Relaxed structures: GeSi2N4

In GeSi2N4, every Si atom was replaced by Sn or Hf. Each began in the structure of GeSi2N4, and the atoms and the lattice relaxed within its symmetry.

GeSi2N4 (P21/m), relaxed in PBEsol (VASP):
{"group": "P2_1/m", "cell": {"a": 7.742, "b": 2.965, "c": 7.772, "beta": 119.64}, "sites": [["Ge", "2e", 0.2325, 0.75, 0.8283], ["N", "2e", 0.0403, 0.25, 0.3371], ["N", "2e", 0.3044, 0.25, 0.9835], ["N", "2e", 0.3325, 0.75, 0.3032], ["N", "2e", 0.3369, 0.75, 0.6615], ["Si", "2e", 0.1784, 0.75, 0.4078], ["Si", "2e", 0.4075, 0.25, 0.2389]]}

GeHf2N4 (P21/m), unstable to distortion according to a learned potential, relaxed in PBE (CP2K):
{"group": "P2_1/m", "cell": {"a": 7.99, "b": 3.384, "c": 8.623, "beta": 117.04}, "sites": [["Ge", "2e", 0.1331, 0.75, 0.7718], ["Hf", "2e", 0.2885, 0.75, 0.4265], ["Hf", "2e", 0.4473, 0.25, 0.1462], ["N", "2e", 0.0007, 0.75, 0.2599], ["N", "2e", 0.2827, 0.75, 0.6602], ["N", "2e", 0.3454, 0.75, 0.9997], ["N", "2e", 0.3755, 0.25, 0.3503]]}
